W3ZrN4 (P3m1)

This crystal was built from W3MoN4 (P3m1; itself made from WN by substitution) by replacing Mo by Zr.

How was it computed?
VASP relaxed the cell in PBE, with PBE PAW potentials (N, Zr_sv, W_sv), a 520 eV cutoff, Gaussian smearing of 0.1 eV. A copy was also relaxed with the machine-learned potential PET-OMat-S.

Computing times, on virtual CPUs of a shared server
Method | k-points | One run
PBE (VASP) | 14×14×3 | 4.5 min on 1 CPU
PET-OMat-S | n/a | under 1 s on 1 CPU
One run is the wall time to compute the 8-atom cell from scratch, at fixed geometry with those k-points, plus any analysis of its bands, orbitals and charges, which differs between methods.

A machine-learned potential finds that this structure, once disturbed, distorts and gains at least 130 meV per atom. The density of states is a broadened average over interpolated bands, and can be 20% or more from the value at the Fermi level itself.

Where are the atoms?
The crystal is trigonal (P3m1). Its primitive cell in extended XYZ format, in Å:
8
Lattice="1.5333 -2.6558 0 -3.0667 0 0 0 0 -12.4786" pbc="T T T"
N -1.533 -0.885 -12.292
N 0 -1.771 -9.228
N -1.533 -0.885 -6.115
N 0 -1.771 -2.869
Zr -1.533 -0.885 -4.03
W -1.533 -0.885 -10.313
W 0 -1.771 -7.25
W 0 -1.771 -0.937

What is known of its stability?
At 0 K, PET-OMat-S finds it unstable, with imaginary vibration in a supercell of 32 atoms (down to 58i cm⁻¹).

What does the calculation predict?
Formation energy (eV/atom): PBE gives −0.278, PET-OMat-S gives −0.327
Volume per atom (Å³): PBE gives 12.70, PET-OMat-S gives 12.72
Bulk modulus (GPa): PET-OMat-S gives 241
Density of states at E_F (states/eV per atom): PBE gives 0.60

It has no band gap in PBE, and the states at the Fermi level are mainly W d. Local-orbital PBE in the program SIESTA disagrees on the formation energy, giving −0.455 eV/atom.